Relaxed structures: PbTe

In PbTe, one Pb atom in 16 was replaced by Zn or Pt. All runs used one cell of 32 atoms, in which the atoms and the lattice relaxed.

Zn substituting for Pb in PbTe (Fm-3m), 1 in 16, relaxed in r2SCAN:
{"group": "R3m", "cell": {"a": 18.416, "c": 11.475}, "sites": [["Pb", "9b", 0.0827, 0.1655, 0.6698], ["Pb", "9b", 0.1691, 0.3382, 0.3422], ["Pb", "9b", 0.1706, 0.0853, 0.3406], ["Pb", "18c", 0.0859, 0.417, 0.6679], ["Te", "3a", 0, 0, 0.489], ["Te", "9b", 0.0005, 0.5002, 0.4899], ["Te", "9b", 0.08, 0.16, 0.1512], ["Te", "9b", 0.1673, 0.0837, 0.822], ["Te", "18c", 0.0822, 0.4146, 0.1577], ["Zn", "3a", 0, 0, 0.1102]]}

Zn substituting for Pb in PbTe (Fm-3m), 1 in 16, relaxed in PBEsol:
{"group": "R3m", "cell": {"a": 18.184, "c": 11.213}, "sites": [["Pb", "9b", 0.0824, 0.1649, 0.6648], ["Pb", "9b", 0.1696, 0.3391, 0.3423], ["Pb", "9b", 0.171, 0.0855, 0.3352], ["Pb", "18c", 0.0851, 0.4174, 0.6632], ["Te", "3a", 0, 0, 0.4903], ["Te", "9b", 0.0008, 0.5004, 0.4921], ["Te", "9b", 0.0807, 0.1613, 0.1556], ["Te", "9b", 0.1657, 0.0829, 0.8275], ["Te", "18c", 0.0827, 0.4152, 0.1615], ["Zn", "3a", 0, 0, 0.1093]]}

Zn substituting for Pb in PbTe (Fm-3m), 1 in 16, relaxed in r2SCAN+rVV10:
{"group": "R3m", "cell": {"a": 18.303, "c": 11.316}, "sites": [["Pb", "9b", 0.0826, 0.1651, 0.6663], ["Pb", "9b", 0.1697, 0.3393, 0.3425], ["Pb", "9b", 0.1708, 0.0854, 0.3368], ["Pb", "18c", 0.0854, 0.4174, 0.6646], ["Te", "3a", 0, 0, 0.491], ["Te", "9b", 0.0005, 0.5003, 0.4922], ["Te", "9b", 0.0801, 0.1603, 0.1535], ["Te", "9b", 0.1657, 0.0828, 0.8264], ["Te", "18c", 0.0827, 0.4151, 0.1604], ["Zn", "3a", 0, 0, 0.1059]]}

Pt substituting for Pb in PbTe (Fm-3m), 1 in 16, spin-polarized, relaxed in r2SCAN:
{"group": "Im-3m", "cell": {"a": 12.958}, "sites": [["Pb", "6b", 0, 0, 0.5], ["Pb", "24h", 0, 0.249, 0.249], ["Pt", "2a", 0, 0, 0], ["Te", "8c", 0.25, 0.25, 0.25], ["Te", "12d", 0, 0.25, 0.5], ["Te", "12e", 0, 0, 0.2214]]}

Pt substituting for Pb in PbTe (Fm-3m), 1 in 16, spin-polarized, relaxed in PBEsol:
{"group": "Im-3m", "cell": {"a": 12.782}, "sites": [["Pb", "6b", 0, 0, 0.5], ["Pb", "24h", 0, 0.2494, 0.2494], ["Pt", "2a", 0, 0, 0], ["Te", "8c", 0.25, 0.25, 0.25], ["Te", "12d", 0, 0.25, 0.5], ["Te", "12e", 0, 0, 0.22]]}

Pt substituting for Pb in PbTe (Fm-3m), 1 in 16, spin-polarized, relaxed in r2SCAN+rVV10:
{"group": "Im-3m", "cell": {"a": 12.867}, "sites": [["Pb", "6b", 0, 0, 0.5], ["Pb", "24h", 0, 0.2491, 0.2491], ["Pt", "2a", 0, 0, 0], ["Te", "8c", 0.25, 0.25, 0.25], ["Te", "12d", 0, 0.25, 0.5], ["Te", "12e", 0, 0, 0.2222]]}
